Relaxed structures: MgPtPdGe

Films of MgPtPdGe with (110) faces were cut to different thicknesses. Each has the bulk's composition, and bare surfaces. The in-plane lattice was held at the bulk's, and all atoms relaxed.

The (110) surface of MgPtPdGe (F-43m), 4.4 Å film, relaxed in r2SCAN (VASP):
8
Lattice="6.249 0 0 0 4.4187 0 0 0 15.2016" pbc="T T F"
Mg 3.031 2.209 6.254
Pd 4.817 0 6.574
Ge 0.065 2.209 6.611
Pt 1.461 0 6.772
Pt 4.585 2.209 8.429
Ge 3.189 0 8.59
Pd 1.692 2.209 8.628
Mg 6.156 0 8.947

The (110) surface of MgPtPdGe (F-43m), 4.4 Å film, relaxed in PBEsol (VASP):
8
Lattice="6.227 0 0 0 4.4032 0 0 0 15.2016" pbc="T T F"
Mg 3.042 2.202 6.215
Pd 4.816 0 6.615
Ge 0.049 2.202 6.603
Pt 1.434 0 6.76
Pt 4.548 2.202 8.441
Ge 3.162 0 8.599
Pd 1.702 2.202 8.587
Mg 6.155 0 8.986

The (110) surface of MgPtPdGe (F-43m), 6.6 Å film, relaxed in r2SCAN (VASP):
12
Lattice="6.249 0 0 0 4.4187 0 0 0 17.4031" pbc="T T F"
Mg 3.098 2.209 6.266
Ge 0.038 2.209 6.518
Pd 4.723 0 6.626
Pt 1.54 0 6.69
Ge 3.13 0 8.702
Mg 6.207 0 8.702
Pd 1.573 2.209 8.702
Pt 4.662 2.209 8.702
Pt 1.54 0 10.713
Pd 4.723 0 10.777
Ge 0.038 2.209 10.885
Mg 3.098 2.209 11.137

The (110) surface of MgPtPdGe (F-43m), 6.6 Å film, relaxed in PBEsol (VASP):
12
Lattice="6.227 0 0 0 4.4032 0 0 0 17.4031" pbc="T T F"
Mg 3.09 2.202 6.244
Ge 0.031 2.202 6.533
Pd 4.708 0 6.638
Pt 1.521 0 6.676
Ge 3.112 0 8.702
Mg 6.198 0 8.702
Pd 1.595 2.202 8.702
Pt 4.642 2.202 8.702
Pt 1.521 0 10.727
Pd 4.708 0 10.765
Ge 0.031 2.202 10.87
Mg 3.09 2.202 11.159

The (110) surface of MgPtPdGe (F-43m), 8.8 Å film, relaxed in r2SCAN (VASP):
16
Lattice="6.249 0 0 0 4.4187 0 0 0 19.6047" pbc="T T F"
Mg 3.067 2.209 6.334
Ge 0.075 2.209 6.503
Pd 4.851 0 6.599
Pt 1.5 0 6.707
Ge 3.161 0 8.546
Pt 4.632 2.209 8.575
Mg 6.241 0 8.814
Pd 1.467 2.209 8.811
Pd 4.592 0 10.794
Mg 3.117 2.209 10.791
Pt 1.508 0 11.029
Ge 0.037 2.209 11.059
Pt 4.625 2.209 12.898
Pd 1.727 2.209 13.006
Ge 3.2 0 13.102
Mg 6.191 0 13.271

The (110) surface of MgPtPdGe (F-43m), 8.8 Å film, relaxed in PBEsol (VASP):
16
Lattice="6.227 0 0 0 4.4032 0 0 0 19.6047" pbc="T T F"
Mg 3.076 2.202 6.326
Ge 0.056 2.202 6.498
Pd 4.811 0 6.637
Pt 1.465 0 6.687
Ge 3.124 0 8.577
Pt 4.651 2.202 8.621
Pd 1.505 2.202 8.744
Mg 6.221 0 8.821
Mg 3.107 2.202 10.783
Pd 4.618 0 10.861
Pt 1.537 0 10.984
Ge 0.01 2.202 11.027
Pt 4.579 2.202 12.918
Pd 1.697 2.202 12.968
Ge 3.17 0 13.106
Mg 6.189 0 13.279
